Relaxed structures: MoWO6

Biaxial strain was applied to MoWO6 in the (001) plane. Positive strain is tensile. Indices refer to the conventional cell of the ordered crystal (Amm2). The atoms and the rest of the lattice relaxed, so that the only stress is the imposed one.

MoWO6 (Amm2), -1.6% biaxial strain in the (001) plane, relaxed in PBEsol:
{"group": "Amm2", "cell": {"a": 7.274, "b": 5.399, "c": 5.61}, "sites": [["Mo", "2a", 0, 0, 0.58], ["O", "4c", 0.2486, 0, 0.4983], ["O", "4d", 0, 0.2482, 0.7755], ["O", "4e", 0.5, 0.2489, 0.2223], ["W", "2b", 0.5, 0, 0.4278]]}

MoWO6 (Amm2), -0.8% biaxial strain in the (001) plane, relaxed in PBEsol:
{"group": "Amm2", "cell": {"a": 7.333, "b": 5.443, "c": 5.562}, "sites": [["Mo", "2a", 0, 0, 0.5765], ["O", "4c", 0.2487, 0, 0.4983], ["O", "4d", 0, 0.247, 0.7734], ["O", "4e", 0.5, 0.2479, 0.2243], ["W", "2b", 0.5, 0, 0.4313]]}

MoWO6 (Amm2), +0.8% biaxial strain in the (001) plane, relaxed in PBEsol:
{"group": "Amm2", "cell": {"a": 7.451, "b": 5.531, "c": 5.475}, "sites": [["Mo", "2a", 0, 0, 0.5698], ["O", "4c", 0.249, 0, 0.4984], ["O", "4d", 0, 0.2446, 0.7692], ["O", "4e", 0.5, 0.2461, 0.2284], ["W", "2b", 0.5, 0, 0.4381]]}

MoWO6 (Amm2), +1.6% biaxial strain in the (001) plane, relaxed in PBEsol:
{"group": "Amm2", "cell": {"a": 7.511, "b": 5.574, "c": 5.435}, "sites": [["Mo", "2a", 0, 0, 0.5667], ["O", "4c", 0.2491, 0, 0.4984], ["O", "4d", 0, 0.2434, 0.7672], ["O", "4e", 0.5, 0.2452, 0.2305], ["W", "2b", 0.5, 0, 0.4411]]}

MoWO6 (Amm2), +1.6% biaxial strain in the (001) plane, other dimensions held, relaxed in PBEsol:
{"group": "Amm2", "cell": {"a": 7.511, "b": 5.574, "c": 5.517}, "sites": [["Mo", "2a", 0, 0, 0.5678], ["O", "4c", 0.2492, 0, 0.4988], ["O", "4d", 0, 0.2428, 0.7656], ["O", "4e", 0.5, 0.2445, 0.232], ["W", "2b", 0.5, 0, 0.4394]]}
